Relaxed structures: Hf3Nb2C5

One point defect at a time was put into Hf3Nb2C5: C vacancy (site 2 of 3); Nb vacancy; Hf-on-Nb antisite. The perfect cell has 30 atoms. Its lattice was held, and the atoms relaxed.

Hf3Nb2C5 (C2/m), relaxed in r2SCAN:
{"group": "C2/m", "cell": {"a": 5.596, "b": 3.231, "c": 13.345, "beta": 98.03}, "sites": [["C", "2d", 0, 0.5, 0.5], ["C", "4i", 0.0986, 0, 0.2956], ["C", "4i", 0.2007, 0.5, 0.1022], ["Hf", "2a", 0, 0, 0], ["Hf", "4i", 0.2006, 0, 0.6016], ["Nb", "4i", 0.1004, 0.5, 0.801]]}

Hf3Nb2C5 (started in C2/m), relaxed in PBEsol (doubtful: it relaxed to a cell whose proportions differ from the given one's by over 8%):
{"group": "R-3m", "cell": {"a": 3.208, "c": 39.364}, "sites": [["C", "3a", 0, 0, 0], ["C", "6c", 0, 0, 0.2008], ["C", "6c", 0, 0, 0.4015], ["Hf", "3b", 0, 0, 0.5], ["Hf", "6c", 0, 0, 0.2994], ["Nb", "6c", 0, 0, 0.1004]]}

A neutral C vacancy (site 2 of 3) in Hf3Nb2C5 (C2/m), 30-atom cell, relaxed in r2SCAN:
{"group": "C2/m", "cell": {"a": 5.596, "b": 9.693, "c": 13.345, "beta": 98.03}, "sites": [["C", "4h", 0, 0.1667, 0.5], ["C", "4i", 0.0982, 0, 0.2973], ["C", "4i", 0.2011, 0.5, 0.1017], ["C", "8j", 0.0997, 0.3328, 0.2973], ["C", "8j", 0.2004, 0.1669, 0.1021], ["Hf", "2a", 0, 0, 0], ["Hf", "4g", 0, 0.3339, 0], ["Hf", "4i", 0.1879, 0, 0.6052], ["Hf", "8j", 0.2088, 0.3264, 0.6051], ["Nb", "4i", 0.0994, 0.5, 0.7977], ["Nb", "8j", 0.1002, 0.1666, 0.8018]]}

A neutral C vacancy (site 2 of 3) in Hf3Nb2C5 (C2/m), 30-atom cell, relaxed in PBEsol (doubtful: it relaxed to a cell whose proportions differ from the given one's by over 8%):
{"group": "C2/m", "cell": {"a": 5.557, "b": 9.624, "c": 13.251, "beta": 98.03}, "sites": [["C", "4h", 0, 0.1667, 0.5], ["C", "4i", 0.0978, 0, 0.297], ["C", "4i", 0.201, 0.5, 0.1019], ["C", "8j", 0.0998, 0.3326, 0.2971], ["C", "8j", 0.2006, 0.1668, 0.1023], ["Hf", "2a", 0, 0, 0], ["Hf", "4g", 0, 0.3337, 0], ["Hf", "4i", 0.1889, 0, 0.6051], ["Hf", "8j", 0.2082, 0.3269, 0.605], ["Nb", "4i", 0.0995, 0.5, 0.798], ["Nb", "8j", 0.1002, 0.1666, 0.8018]]}

A neutral Nb vacancy in Hf3Nb2C5 (C2/m), 30-atom cell, relaxed in r2SCAN:
29
Lattice="0 5.5961 0 4.8464 2.798 0 -1.6155 -0.9327 -13.2144" pbc="T T T"
C 3.23 5.596 -11.863
C 0 0.001 -11.849
C 1.617 2.798 -11.849
Nb 1.606 0.938 -10.603
Nb 0.009 3.736 -10.593
Nb 3.231 3.72 -10.603
C -0.001 1.868 -9.313
C 1.615 4.663 -9.313
C 3.232 7.459 -9.313
Hf 0 0.012 -7.923
Hf 1.626 2.792 -7.923
Hf 3.221 5.59 -7.925
C 1.615 0.933 -6.618
C 0 3.731 -6.593
C 3.231 3.731 -6.618
Hf -0.001 1.898 -5.212
Hf 1.587 4.647 -5.211
Hf 3.259 7.445 -5.212
C 0 0.106 -3.93
C 1.707 2.744 -3.93
C 3.139 5.543 -3.931
Nb 1.615 0.934 -2.649
Nb 3.232 3.73 -2.649
C 0 1.769 -1.306
C 3.148 1.914 -1.306
C 1.698 4.711 -1.303
Hf 1.582 2.818 -0.076
Hf 0.001 5.557 -0.076
Hf 3.265 5.616 -0.076

A neutral Nb vacancy in Hf3Nb2C5 (C2/m), 30-atom cell, relaxed in PBEsol (doubtful: it relaxed to a cell whose proportions differ from the given one's by over 8%):
29
Lattice="0 5.5566 0 4.8121 2.7783 0 -1.604 -0.9261 -13.1212" pbc="T T T"
C 0 0 -11.775
C 1.605 2.778 -11.775
C 3.208 5.557 -11.784
Nb 1.595 0.931 -10.527
Nb 0.008 3.709 -10.521
Nb 3.208 3.694 -10.527
C -0.002 1.854 -9.248
C 1.605 4.631 -9.249
C 3.209 7.406 -9.248
Hf 0 0.011 -7.876
Hf 1.614 2.773 -7.876
Hf 3.199 5.551 -7.876
C 1.604 0.926 -6.564
C 3.208 3.705 -6.564
C 0 3.704 -6.544
Hf 0 1.881 -5.179
Hf 1.579 4.616 -5.179
Hf 3.233 7.394 -5.179
C 0 0.087 -3.892
C 1.679 2.735 -3.892
C 3.133 5.514 -3.893
Nb 1.604 0.926 -2.623
Nb 3.208 3.704 -2.623
C 0 1.773 -1.31
C 3.14 1.892 -1.31
C 1.672 4.67 -1.308
Hf 1.574 2.796 -0.062
Hf 0 5.521 -0.062
Hf 3.238 5.574 -0.063

A neutral Hf-on-Nb antisite in Hf3Nb2C5 (C2/m), 30-atom cell, relaxed in r2SCAN:
30
Lattice="0 5.5961 0 4.8464 2.798 0 -1.6155 -0.9327 -13.2144" pbc="T T T"
Hf -0.002 1.866 -13.199
Hf 1.617 4.664 -13.199
Hf 3.23 7.459 -13.199
C 0 0 -11.857
C 1.615 2.798 -11.857
C 3.231 5.596 -11.851
Nb -0.002 3.73 -10.581
Nb 3.231 3.733 -10.58
Nb 1.618 6.528 -10.58
C -0.001 1.867 -9.308
C 1.616 4.664 -9.308
C 3.232 7.46 -9.308
Hf 0 0.001 -7.956
Hf 1.616 2.798 -7.956
Hf 3.231 5.596 -7.954
C 1.616 0.933 -6.614
C 0 3.731 -6.619
C 3.231 3.731 -6.614
Hf 0.001 1.867 -5.28
Hf 1.615 4.663 -5.28
Hf 3.232 7.461 -5.28
C 0 0.019 -3.921
C 1.632 2.788 -3.921
C 3.214 5.587 -3.921
Nb 1.615 0.932 -2.631
Hf -0.001 3.73 -2.629
Nb 3.23 3.73 -2.631
C 0 1.848 -1.333
C 3.216 1.874 -1.333
C 1.63 4.672 -1.334

A neutral Hf-on-Nb antisite in Hf3Nb2C5 (C2/m), 30-atom cell, relaxed in PBEsol (doubtful: it relaxed to a cell whose proportions differ from the given one's by over 8%):
30
Lattice="0 5.5566 0 4.8121 2.7783 0 -1.604 -0.9261 -13.1212" pbc="T T T"
Hf -0.002 1.853 -13.105
Hf 1.606 4.632 -13.105
Hf 3.208 7.406 -13.105
C 0 0 -11.77
C 1.604 2.778 -11.77
C 3.208 5.557 -11.765
Nb -0.001 3.704 -10.507
Nb 3.208 3.706 -10.506
Nb 1.606 6.482 -10.506
C -0.001 1.853 -9.245
C 1.605 4.631 -9.245
C 3.209 7.407 -9.245
Hf 0 0.001 -7.902
Hf 1.605 2.778 -7.902
Hf 3.208 5.556 -7.9
C 1.604 0.926 -6.568
C 0 3.704 -6.573
C 3.208 3.705 -6.568
Hf 0 1.854 -5.242
Hf 1.603 4.63 -5.242
Hf 3.21 7.408 -5.242
C 0 0.019 -3.892
C 1.621 2.768 -3.892
C 3.191 5.547 -3.892
Nb 1.604 0.926 -2.611
Hf 0 3.704 -2.61
Nb 3.208 3.704 -2.611
C 0 1.834 -1.325
C 3.193 1.861 -1.325
C 1.619 4.639 -1.325
